Relaxed structures: Ni2B

The amount of Al in Ni2B was varied, by putting it in place of one B atom in cells of 48, 24 and 12 atoms. In each cell the atoms and the lattice relaxed.

Al substituting for B in Ni2B (I4/mcm), 6.25% Al, relaxed in r2SCAN:
{"group": "I422", "cell": {"a": 9.941, "c": 8.473}, "sites": [["Al", "2a", 0, 0, 0], ["B", "2b", 0, 0, 0.5], ["B", "4c", 0, 0.5, 0], ["B", "4d", 0, 0.5, 0.25], ["B", "4e", 0, 0, 0.2628], ["B", "8g", 0.2493, 0.2493, 0.5], ["B", "8j", 0.2479, 0.2521, 0.75], ["Ni", "16k", 0.0831, 0.3355, 0.3754], ["Ni", "16k", 0.0838, 0.1667, 0.623], ["Ni", "16k", 0.0847, 0.3349, 0.8753], ["Ni", "16k", 0.0909, 0.1756, 0.1326]]}

Al substituting for B in Ni2B (I4/mcm), 6.25% Al, relaxed in PBEsol:
{"group": "I422", "cell": {"a": 9.923, "c": 8.467}, "sites": [["Al", "2a", 0, 0, 0], ["B", "2b", 0, 0, 0.5], ["B", "4c", 0, 0.5, 0], ["B", "4d", 0, 0.5, 0.25], ["B", "4e", 0, 0, 0.2627], ["B", "8g", 0.2493, 0.2493, 0.5], ["B", "8j", 0.2479, 0.2521, 0.75], ["Ni", "16k", 0.0831, 0.3355, 0.3754], ["Ni", "16k", 0.0838, 0.1668, 0.623], ["Ni", "16k", 0.0847, 0.3349, 0.8753], ["Ni", "16k", 0.0909, 0.1756, 0.1328]]}

Al substituting for B in Ni2B (I4/mcm), 12.5% Al, relaxed in r2SCAN:
{"group": "I422", "cell": {"a": 7.088, "c": 8.526}, "sites": [["Al", "2a", 0, 0, 0], ["B", "2b", 0, 0, 0.5], ["B", "4c", 0, 0.5, 0], ["B", "4d", 0, 0.5, 0.25], ["B", "4e", 0, 0, 0.2644], ["Ni", "16k", 0.0821, 0.2661, 0.8683], ["Ni", "16k", 0.0847, 0.2491, 0.3772]]}

Al substituting for B in Ni2B (I4/mcm), 12.5% Al, relaxed in PBEsol:
{"group": "I422", "cell": {"a": 7.075, "c": 8.521}, "sites": [["Al", "2a", 0, 0, 0], ["B", "2b", 0, 0, 0.5], ["B", "4c", 0, 0.5, 0], ["B", "4d", 0, 0.5, 0.25], ["B", "4e", 0, 0, 0.2643], ["Ni", "16k", 0.082, 0.2661, 0.868], ["Ni", "16k", 0.0849, 0.2492, 0.3773]]}

Al substituting for B in Ni2B (I4/mcm), 25% Al, relaxed in r2SCAN:
{"group": "P422", "cell": {"a": 5.069, "c": 4.353}, "sites": [["Al", "1b", 0, 0, 0.5], ["B", "1a", 0, 0, 0], ["B", "1c", 0.5, 0.5, 0], ["B", "1d", 0.5, 0.5, 0.5], ["Ni", "8p", 0.18, 0.35, 0.7601]]}

Al substituting for B in Ni2B (I4/mcm), 25% Al, relaxed in PBEsol:
{"group": "P422", "cell": {"a": 5.06, "c": 4.349}, "sites": [["Al", "1b", 0, 0, 0.5], ["B", "1a", 0, 0, 0], ["B", "1c", 0.5, 0.5, 0], ["B", "1d", 0.5, 0.5, 0.5], ["Ni", "8p", 0.18, 0.3501, 0.7604]]}
